Computed properties of MgTi2C (R-3m)

The starting structure is a calculated one from the Alexandria database (agm001927555).

Structure relaxed by r2SCAN in our DFT code. Also run on that structure: the hybrid HSE06 (our DFT code). Relaxed separately: PBEsol (our DFT code) and the machine-learned potential PET-MAD-S 1.6.

Computing times, on virtual CPUs of a shared AMD EPYC server
Method | k-points | One run
r2SCAN (our DFT code) | 13×13×13 | 69 s on 1 CPU
r2SCAN (VASP) | 13×13×13 | not given
PBEsol (our DFT code) | 13×13×13 | 39 s on 1 CPU
r2SCAN+D3(BJ) (our DFT code) | 13×13×13 | 59 s on 1 CPU
TM (VASP) | 13×13×13 | not given
HSE06 (our DFT code) | 12×12×12 | 52 s on 8 CPUs
PET-MAD-S 1.6 | n/a | under 1 s on 1 CPU
PBEsol+DMFT (w2dynamics) | 12×12×12 | not given
One run is the wall time to compute the 4-atom cell from scratch, at fixed geometry with those k-points, plus any analysis of its bands, orbitals and charges, which differs between methods. DMFT's k-points and times are for primitive cells, which can have fewer atoms, and one run covers its bands and all the iterations of its loop.

The formation energy's elemental references include diamond-cubic C. The Fermi velocity is from interpolated bands, which at times puts it 10 to 20% too low. HSE06 tends to make a metal's bands too wide and its moments too large, so a GGA is often nearer to measurement. The density of states is a broadened average over interpolated bands, and can be 20% or more from the value at the Fermi level itself.

Property | r2SCAN | HSE06 | PBEsol | PET-MAD-S 1.6
Formation energy (eV/atom) | −0.585 | n/a | −0.531 | −0.592
Volume per atom (Å³) | 15.35 | n/a | 15.02 | 15.15
Bulk modulus (GPa) | n/a | n/a | n/a | 99
Density of states at E_F (states/eV per atom) | 0.52 | 0.39 | 0.55 | n/a
Highest phonon at Γ (cm⁻¹) | n/a | n/a | 655 | 633
Mean Fermi velocity (10⁵ m/s) | 2.9 | 3.7 | 2.6 | n/a

It has no band gap in r2SCAN, and the states at the Fermi level are mainly Ti d. It has none in HSE06 either. Dynamical mean-field theory (PBEsol+DMFT in w2dynamics; U = 3.7 eV and J = 0.57 eV on Ti d) describes the paramagnet at 600 K. Such results depend on U and J. The paramagnet is a Fermi liquid. It has a mass enhancement of 1.1 and no large unscreened d moment.

At 0 K, PET-MAD-S 1.6 finds no imaginary vibration in a supercell of 64 atoms.

data_MgTi2C
_symmetry_space_group_name_H-M 'R-3m'
_symmetry_Int_Tables_number 166
_cell_length_a 3.089
_cell_length_b 3.089
_cell_length_c 22.301
_cell_angle_alpha 90
_cell_angle_beta 90
_cell_angle_gamma 120
loop_
_atom_site_label
_atom_site_fract_x
_atom_site_fract_y
_atom_site_fract_z
C1 0 0 0.5
Mg1 0 0 0
Ti1 0 0 0.217